W2As2IBr (Pm)

This crystal was modelled from WAsI (Pm; itself made from WTe2 by substitution) by replacing 50% of the I by Br in an ordered pattern.

How was it computed?
r2SCAN+D3(BJ): meta-GGA DFT (VASP), gave the structure
rev-vdW-DF2: plane-wave DFT (VASP), relaxed for itself
LDA: plane-wave DFT (GPAW), at the r2SCAN+D3(BJ) geometry

Computing times, on virtual CPUs of a shared Intel Xeon server
Method | k-points | One run
r2SCAN+D3(BJ) (VASP) | 5×9×3 | not given
r2SCAN+D3(BJ) (GPAW) | 5×9×3 | 3.8 min on 8 CPUs
rev-vdW-DF2 (VASP) | 5×9×3 | not given
LDA (GPAW) | 5×9×3 | 2.3 min on 4 CPUs
r2SCAN (VASP) | 5×9×3 | not given
One run is the wall time to compute the 12-atom cell from scratch, at fixed geometry with those k-points, plus any analysis of its bands, orbitals and charges, which differs between methods.

The formation energy's elemental references include the Br2 molecule and the I2 molecule. The density of states is a broadened average over interpolated bands, and can be 20% or more from the value at the Fermi level itself.

Where are the atoms?
The crystal is monoclinic, Pm (No. 6), with a = 6.226 Å, b = 3.364 Å, c = 12.771 Å, β = 91.6°. Its sites are As 1b (0.829, 1/2, 0.9172), 1a (0.332, 0, 0.8412), 1a (0.703, 0, 0.0828), 1b (0.312, 1/2, 0.6269); I 1a (0.153, 0, 0.4040), 1b (0.653, 1/2, 0.3598); Br 1a (0.811, 0, 0.6770), 1b (0.206, 1/2, 0.1464); W 1b (0.925, 1/2, 0.5328), 1a (0.094, 0, 0.9987), 1b (0.445, 1/2, 0.9795), 1a (0.538, 0, 0.5243).

What does the calculation predict?
Formation energy (eV/atom): r2SCAN+D3(BJ) gives 0.082, rev-vdW-DF2 gives 0.067
Volume per atom (Å³): r2SCAN+D3(BJ) gives 22.28, rev-vdW-DF2 gives 22.10
Density of states within 0.4 eV of E_F (states/eV per atom): r2SCAN+D3(BJ) gives 0.44, rev-vdW-DF2 gives 0.51, LDA gives 0.50

It has no band gap in r2SCAN+D3(BJ), and the states at the Fermi level are mainly W d.

What is known of its stability?
In r2SCAN+D3(BJ) it is unstable against its elements.